Relaxed structures: Fe5Co3PdNi

Films of Fe5Co3PdNi with (110) faces were cut to different thicknesses. Each has the bulk's composition, and bare surfaces. The in-plane lattice was held at the bulk's, and all atoms relaxed.

Fe5Co3PdNi (P4mm), spin-polarized, relaxed in r2SCAN (doubtful: it relaxed to a cell whose proportions differ from the given one's by over 8%):
{"group": "P4mm", "cell": {"a": 2.829, "c": 14.932}, "sites": [["Co", "1b", 0.5, 0.5, 0.3143], ["Co", "1b", 0.5, 0.5, 0.6946], ["Co", "1b", 0.5, 0.5, 0.8867], ["Fe", "1a", 0, 0, 0.2179], ["Fe", "1a", 0, 0, 0.4083], ["Fe", "1a", 0, 0, 0.601], ["Fe", "1a", 0, 0, 0.7909], ["Fe", "1a", 0, 0, 0.9819], ["Ni", "1b", 0.5, 0.5, 0.5048], ["Pd", "1b", 0.5, 0.5, 0.0997]]}

The (110) surface of Fe5Co3PdNi (P4mm), 3.8 Å film, spin-polarized, relaxed in PBEsol:
20
Lattice="15.7968 0 0 0 3.8059 0 0 0 14.9031" pbc="T T F"
Fe 6.261 1.903 6.408
Pd 14.235 0 6.541
Fe 3.407 1.903 6.466
Fe 9.266 1.903 6.461
Co 1.968 0 6.56
Co 4.863 0 6.576
Ni 7.748 0 6.614
Co 10.677 0 6.558
Fe 0.43 1.903 6.632
Fe 12.232 1.903 6.641
Fe 0.43 0 8.271
Fe 12.232 0 8.262
Co 1.968 1.903 8.343
Co 4.863 1.903 8.327
Ni 7.748 1.903 8.289
Co 10.677 1.903 8.345
Fe 3.407 0 8.437
Fe 9.266 0 8.443
Pd 14.235 1.903 8.362
Fe 6.261 0 8.495

The (110) surface of Fe5Co3PdNi (P4mm), 3.8 Å film, spin-polarized, relaxed in r2SCAN:
20
Lattice="14.9296 0 0 0 4.0016 0 0 0 14.9031" pbc="T T F"
Fe 5.95 2.001 6.407
Fe 8.87 2.001 6.401
Fe 11.666 2.001 6.438
Co 1.655 0 6.544
Pd 13.397 0 6.491
Fe 0.269 2.001 6.483
Fe 3.11 2.001 6.466
Co 4.56 0 6.566
Ni 7.427 0 6.616
Co 10.277 0 6.57
Co 4.56 2.001 8.337
Ni 7.427 2.001 8.288
Co 10.277 2.001 8.333
Fe 0.269 0 8.42
Fe 3.11 0 8.438
Co 1.655 2.001 8.359
Pd 13.397 2.001 8.412
Fe 5.95 0 8.496
Fe 8.87 0 8.502
Fe 11.666 0 8.465

The (110) surface of Fe5Co3PdNi (P4mm), 5.7 Å film, spin-polarized, relaxed in PBEsol:
30
Lattice="15.7968 0 0 0 3.8059 0 0 0 16.8063" pbc="T T F"
Fe 3.412 1.903 6.401
Fe 6.288 1.903 6.375
Fe 9.292 1.903 6.382
Co 4.863 0 6.53
Pd 14.197 0 6.511
Co 1.914 0 6.592
Ni 7.779 0 6.582
Co 10.726 0 6.576
Fe 0.406 1.903 6.715
Fe 12.213 1.903 6.666
Fe 0.277 0 8.403
Fe 3.4 0 8.403
Fe 6.275 0 8.403
Fe 9.288 0 8.403
Fe 12.337 0 8.403
Co 2.024 1.903 8.403
Co 4.873 1.903 8.403
Ni 7.774 1.903 8.403
Co 10.638 1.903 8.403
Pd 14.194 1.903 8.403
Fe 0.406 1.903 10.091
Fe 12.213 1.903 10.14
Co 1.914 0 10.214
Ni 7.779 0 10.225
Co 10.726 0 10.23
Co 4.863 0 10.277
Pd 14.197 0 10.296
Fe 3.412 1.903 10.405
Fe 6.288 1.903 10.431
Fe 9.292 1.903 10.424

The (110) surface of Fe5Co3PdNi (P4mm), 5.7 Å film, spin-polarized, relaxed in r2SCAN:
30
Lattice="14.9296 0 0 0 4.0016 0 0 0 16.8063" pbc="T T F"
Fe 5.935 2.001 6.333
Fe 8.828 2.001 6.339
Fe 0.332 2.001 6.374
Fe 3.129 2.001 6.384
Co 1.682 0 6.505
Co 4.552 0 6.493
Ni 7.385 0 6.541
Co 10.252 0 6.514
Pd 13.457 0 6.456
Fe 11.641 2.001 6.524
Fe 0.278 0 8.403
Fe 3.12 0 8.403
Fe 5.921 0 8.403
Fe 8.837 0 8.403
Fe 11.697 0 8.403
Co 1.69 2.001 8.403
Co 4.557 2.001 8.403
Ni 7.371 2.001 8.403
Co 10.149 2.001 8.403
Pd 13.546 2.001 8.403
Co 1.682 0 10.301
Co 4.552 0 10.313
Ni 7.385 0 10.266
Co 10.252 0 10.293
Fe 11.641 2.001 10.282
Pd 13.457 0 10.351
Fe 0.332 2.001 10.432
Fe 3.129 2.001 10.422
Fe 5.935 2.001 10.473
Fe 8.828 2.001 10.467

The (110) surface of Fe5Co3PdNi (P4mm), 7.6 Å film, spin-polarized, relaxed in PBEsol:
40
Lattice="15.7968 0 0 0 3.8059 0 0 0 18.7094" pbc="T T F"
Fe 3.315 1.903 6.385
Fe 9.347 1.903 6.397
Co 4.813 0 6.539
Co 10.817 0 6.549
Pd 14.233 0 6.505
Co 1.825 0 6.559
Fe 6.267 1.903 6.589
Fe 12.28 1.903 6.624
Ni 7.791 0 6.659
Fe 0.371 1.903 6.653
Fe 3.305 0 8.343
Fe 0.293 0 8.433
Fe 9.392 0 8.356
Fe 12.363 0 8.414
Co 1.897 1.903 8.405
Co 4.694 1.903 8.377
Ni 7.932 1.903 8.416
Co 10.771 1.903 8.399
Pd 14.215 1.903 8.388
Fe 6.248 0 8.477
Fe 6.248 1.903 10.232
Co 1.897 0 10.304
Co 4.694 0 10.333
Ni 7.932 0 10.294
Co 10.771 0 10.31
Pd 14.215 0 10.322
Fe 0.293 1.903 10.276
Fe 12.363 1.903 10.296
Fe 3.305 1.903 10.366
Fe 9.392 1.903 10.354
Fe 0.371 0 12.057
Fe 6.267 0 12.12
Fe 12.28 0 12.086
Ni 7.791 1.903 12.05
Co 1.825 1.903 12.15
Co 4.813 1.903 12.171
Co 10.817 1.903 12.161
Pd 14.233 1.903 12.204
Fe 3.315 0 12.325
Fe 9.347 0 12.313

The (110) surface of Fe5Co3PdNi (P4mm), 7.6 Å film, spin-polarized, relaxed in r2SCAN:
40
Lattice="14.9296 0 0 0 4.0016 0 0 0 18.7094" pbc="T T F"
Fe 0.334 2.001 6.306
Fe 3.138 2.001 6.325
Fe 5.933 2.001 6.268
Fe 8.855 2.001 6.288
Co 1.697 0 6.441
Pd 13.397 0 6.449
Co 4.557 0 6.454
Ni 7.374 0 6.474
Co 10.257 0 6.495
Fe 11.643 2.001 6.549
Fe 0.298 0 8.297
Fe 3.124 0 8.341
Fe 5.936 0 8.34
Fe 8.804 0 8.326
Co 1.693 2.001 8.349
Co 4.557 2.001 8.345
Ni 7.359 2.001 8.35
Co 10.127 2.001 8.372
Pd 13.591 2.001 8.366
Fe 11.691 0 8.462
Fe 11.691 2.001 10.247
Co 10.127 0 10.338
Pd 13.591 0 10.343
Co 1.693 0 10.36
Co 4.557 0 10.364
Ni 7.359 0 10.36
Fe 0.298 2.001 10.412
Fe 3.124 2.001 10.369
Fe 5.936 2.001 10.369
Fe 8.804 2.001 10.383
Fe 11.643 0 12.161
Ni 7.374 2.001 12.235
Co 10.257 2.001 12.214
Co 1.697 2.001 12.268
Co 4.557 2.001 12.255
Pd 13.397 2.001 12.261
Fe 0.334 0 12.403
Fe 3.138 0 12.385
Fe 5.933 0 12.442
Fe 8.855 0 12.422
